Relaxed structures: TiPt2S3Se3

Biaxial strain was applied to TiPt2S3Se3 in the (001) plane. Positive strain is tensile. Indices refer to the conventional cell of the ordered crystal (Cm). The atoms and the rest of the lattice relaxed, so that the only stress is the imposed one.

TiPt2S3Se3 (Cm), relaxed in r2SCAN+D3(BJ)-ATM:
{"group": "Cm", "cell": {"a": 18.04, "b": 3.576, "c": 5.817, "beta": 91.56}, "sites": [["Pt", "2a", 0.0008, 0, 0.0123], ["Pt", "2a", 0.1735, 0.5, 0.9954], ["S", "2a", 0.0626, 0.5, 0.2138], ["S", "2a", 0.2197, 0, 0.2433], ["S", "2a", 0.4433, 0, 0.805], ["Se", "2a", 0.1119, 0, 0.7635], ["Se", "2a", 0.2807, 0.5, 0.715], ["Se", "2a", 0.3875, 0.5, 0.2529], ["Ti", "2a", 0.32, 0, 0.9988]]}

TiPt2S3Se3 (Cm), -0.75% biaxial strain in the (001) plane, relaxed in r2SCAN+D3(BJ):
{"group": "Cm", "cell": {"a": 17.884, "b": 3.547, "c": 5.783, "beta": 91.7}, "sites": [["Pt", "2a", 0.0007, 0, 0.0123], ["Pt", "2a", 0.174, 0.5, 0.9955], ["S", "2a", 0.0629, 0.5, 0.217], ["S", "2a", 0.2198, 0, 0.2474], ["S", "2a", 0.4429, 0, 0.8014], ["Se", "2a", 0.1117, 0, 0.7601], ["Se", "2a", 0.2809, 0.5, 0.7113], ["Se", "2a", 0.3875, 0.5, 0.2561], ["Ti", "2a", 0.3195, 0, 0.9988]]}

TiPt2S3Se3 (Cm), -0.75% biaxial strain in the (001) plane, relaxed in rVV10:
{"group": "Cm", "cell": {"a": 18.234, "b": 3.613, "c": 5.762, "beta": 91.83}, "sites": [["Pt", "2a", 0.0006, 0, 0.0135], ["Pt", "2a", 0.1744, 0.5, 0.9938], ["S", "2a", 0.0632, 0.5, 0.2216], ["S", "2a", 0.2205, 0, 0.252], ["S", "2a", 0.4419, 0, 0.8003], ["Se", "2a", 0.1114, 0, 0.7522], ["Se", "2a", 0.2821, 0.5, 0.7055], ["Se", "2a", 0.3871, 0.5, 0.2617], ["Ti", "2a", 0.3187, 0, 0.9995]]}

TiPt2S3Se3 (Cm), -0.75% biaxial strain in the (001) plane, relaxed in r2SCAN+D3(BJ)-ATM:
{"group": "Cm", "cell": {"a": 17.906, "b": 3.549, "c": 5.864, "beta": 91.57}, "sites": [["Pt", "2a", 0.0007, 0, 0.0122], ["Pt", "2a", 0.1739, 0.5, 0.9958], ["S", "2a", 0.0628, 0.5, 0.2141], ["S", "2a", 0.2198, 0, 0.2443], ["S", "2a", 0.443, 0, 0.8044], ["Se", "2a", 0.112, 0, 0.7637], ["Se", "2a", 0.2808, 0.5, 0.7148], ["Se", "2a", 0.3874, 0.5, 0.2523], ["Ti", "2a", 0.3195, 0, 0.9984]]}

TiPt2S3Se3 (Cm), -1.5% biaxial strain in the (001) plane, relaxed in r2SCAN+D3(BJ):
{"group": "Cm", "cell": {"a": 17.749, "b": 3.52, "c": 5.83, "beta": 91.69}, "sites": [["Pt", "2a", 0.0006, 0, 0.0121], ["Pt", "2a", 0.1744, 0.5, 0.9959], ["S", "2a", 0.063, 0.5, 0.2173], ["S", "2a", 0.2199, 0, 0.2485], ["S", "2a", 0.4427, 0, 0.8006], ["Se", "2a", 0.1118, 0, 0.7602], ["Se", "2a", 0.281, 0.5, 0.7112], ["Se", "2a", 0.3873, 0.5, 0.2557], ["Ti", "2a", 0.3192, 0, 0.9984]]}

TiPt2S3Se3 (Cm), -1.5% biaxial strain in the (001) plane, relaxed in rVV10:
{"group": "Cm", "cell": {"a": 18.097, "b": 3.585, "c": 5.813, "beta": 91.81}, "sites": [["Pt", "2a", 0.0005, 0, 0.0133], ["Pt", "2a", 0.1748, 0.5, 0.9944], ["S", "2a", 0.0634, 0.5, 0.2217], ["S", "2a", 0.2206, 0, 0.2528], ["S", "2a", 0.4418, 0, 0.7998], ["Se", "2a", 0.1115, 0, 0.7526], ["Se", "2a", 0.2822, 0.5, 0.7054], ["Se", "2a", 0.3869, 0.5, 0.261], ["Ti", "2a", 0.3183, 0, 0.999]]}

TiPt2S3Se3 (Cm), -1.5% biaxial strain in the (001) plane, relaxed in r2SCAN+D3(BJ)-ATM:
{"group": "Cm", "cell": {"a": 17.77, "b": 3.522, "c": 5.914, "beta": 91.54}, "sites": [["Pt", "2a", 0.0006, 0, 0.0119], ["Pt", "2a", 0.1744, 0.5, 0.9964], ["S", "2a", 0.0629, 0.5, 0.2143], ["S", "2a", 0.2199, 0, 0.2453], ["S", "2a", 0.4429, 0, 0.8037], ["Se", "2a", 0.1121, 0, 0.7639], ["Se", "2a", 0.281, 0.5, 0.7148], ["Se", "2a", 0.3871, 0.5, 0.2518], ["Ti", "2a", 0.3191, 0, 0.998]]}

TiPt2S3Se3 (Cm), -2.25% biaxial strain in the (001) plane, relaxed in r2SCAN+D3(BJ):
{"group": "Cm", "cell": {"a": 17.614, "b": 3.493, "c": 5.877, "beta": 91.68}, "sites": [["Pt", "2a", 0.0005, 0, 0.0119], ["Pt", "2a", 0.1748, 0.5, 0.9964], ["S", "2a", 0.0631, 0.5, 0.2177], ["S", "2a", 0.22, 0, 0.2494], ["S", "2a", 0.4425, 0, 0.7997], ["Se", "2a", 0.1118, 0, 0.7601], ["Se", "2a", 0.2811, 0.5, 0.7112], ["Se", "2a", 0.3872, 0.5, 0.2555], ["Ti", "2a", 0.3189, 0, 0.9982]]}

TiPt2S3Se3 (Cm), -2.25% biaxial strain in the (001) plane, relaxed in rVV10:
{"group": "Cm", "cell": {"a": 17.959, "b": 3.558, "c": 5.865, "beta": 91.79}, "sites": [["Pt", "2a", 0.0005, 0, 0.0131], ["Pt", "2a", 0.1752, 0.5, 0.995], ["S", "2a", 0.0635, 0.5, 0.2219], ["S", "2a", 0.2207, 0, 0.2535], ["S", "2a", 0.4417, 0, 0.7991], ["Se", "2a", 0.1115, 0, 0.7529], ["Se", "2a", 0.2823, 0.5, 0.7055], ["Se", "2a", 0.3867, 0.5, 0.2604], ["Ti", "2a", 0.318, 0, 0.9986]]}

TiPt2S3Se3 (Cm), -2.25% biaxial strain in the (001) plane, relaxed in r2SCAN+D3(BJ)-ATM:
{"group": "Cm", "cell": {"a": 17.635, "b": 3.495, "c": 5.963, "beta": 91.53}, "sites": [["Pt", "2a", 0.0005, 0, 0.0117], ["Pt", "2a", 0.1748, 0.5, 0.9968], ["S", "2a", 0.063, 0.5, 0.2146], ["S", "2a", 0.22, 0, 0.2461], ["S", "2a", 0.4427, 0, 0.8028], ["Se", "2a", 0.1121, 0, 0.7639], ["Se", "2a", 0.2811, 0.5, 0.7149], ["Se", "2a", 0.387, 0.5, 0.2515], ["Ti", "2a", 0.3188, 0, 0.9978]]}

TiPt2S3Se3 (Cm), -2.25% biaxial strain in the (001) plane, other dimensions held, relaxed in r2SCAN+D3(BJ):
{"group": "Cm", "cell": {"a": 17.614, "b": 3.493, "c": 5.735, "beta": 91.66}, "sites": [["Pt", "2a", 0.0006, 0, 0.0123], ["Pt", "2a", 0.1747, 0.5, 0.9959], ["S", "2a", 0.063, 0.5, 0.2226], ["S", "2a", 0.2198, 0, 0.2543], ["S", "2a", 0.4426, 0, 0.795], ["Se", "2a", 0.1116, 0, 0.7545], ["Se", "2a", 0.2814, 0.5, 0.7055], ["Se", "2a", 0.3872, 0.5, 0.2612], ["Ti", "2a", 0.319, 0, 0.9986]]}

TiPt2S3Se3 (Cm), -2.25% biaxial strain in the (001) plane, other dimensions held, relaxed in rVV10:
{"group": "Cm", "cell": {"a": 17.959, "b": 3.558, "c": 5.711, "beta": 91.8}, "sites": [["Pt", "2a", 0.0005, 0, 0.0131], ["Pt", "2a", 0.175, 0.5, 0.9945], ["S", "2a", 0.0633, 0.5, 0.2272], ["S", "2a", 0.2205, 0, 0.259], ["S", "2a", 0.4417, 0, 0.7934], ["Se", "2a", 0.1113, 0, 0.7466], ["Se", "2a", 0.2826, 0.5, 0.7002], ["Se", "2a", 0.3869, 0.5, 0.2665], ["Ti", "2a", 0.3182, 0, 0.9996]]}

TiPt2S3Se3 (Cm), -2.25% biaxial strain in the (001) plane, other dimensions held, relaxed in r2SCAN+D3(BJ)-ATM:
{"group": "Cm", "cell": {"a": 17.635, "b": 3.495, "c": 5.816, "beta": 91.52}, "sites": [["Pt", "2a", 0.0006, 0, 0.0121], ["Pt", "2a", 0.1747, 0.5, 0.9963], ["S", "2a", 0.0629, 0.5, 0.2196], ["S", "2a", 0.2198, 0, 0.2512], ["S", "2a", 0.4427, 0, 0.7981], ["Se", "2a", 0.1119, 0, 0.7582], ["Se", "2a", 0.2814, 0.5, 0.7089], ["Se", "2a", 0.387, 0.5, 0.2575], ["Ti", "2a", 0.3189, 0, 0.9982]]}
